Monoclinic Nb3AsP2 from first principles

The starting structure is that of NbP (I4_1md), with 1/3 of the P replaced by As in one ordered arrangement.

The geometry is from PBE (VASP, 520 eV cutoff) under symmetry constraints. Values from the machine-learned potential PET-MAD-S 1.6 follow a separate relaxation.

Computing times, on virtual CPUs of a shared server
Method | k-points | One run
PBE (VASP) | 6×6×4 | 3 min on 8 CPUs
LAK (VASP) | 6×6×4 | 11 min on 8 CPUs
PET-MAD-S 1.6 | n/a | under 1 s on 1 CPU
One run is the wall time to compute the 12-atom cell from scratch, at fixed geometry with those k-points, plus any analysis of its bands, orbitals and charges, which differs between methods.

The formation energy's elemental references include orthorhombic P.

The crystal is monoclinic (C2). Its primitive cell in POSCAR format:
Nb3AsP2
1.0
2.3966 -5.7625 0.0109
2.3966 5.7625 0.0109
-2.3639 0 7.1765
P As Nb
4 2 6
Direct
0.5814 0.0786 0.6655
0.0013 0.9987 0.5
0.9214 0.4186 0.3345
0.2501 0.7499 0
0.3342 0.3333 0.1646
0.6667 0.6658 0.8354
0.1573 0.4949 0.6643
0.5856 0.4144 0.5
0.5051 0.8427 0.3357
0.9245 0.751 0.1729
0.8277 0.1723 0
0.249 0.0755 0.8271

Property | PBE | PET-MAD-S 1.6
Formation energy (eV/atom) | −0.911 | −0.999
Volume per atom (Å³) | 16.54 | 16.51
Bulk modulus (GPa) | n/a | 165

It has no band gap in PBE.

At 0 K, PET-MAD-S 1.6 finds no imaginary vibration in a supercell of 48 atoms.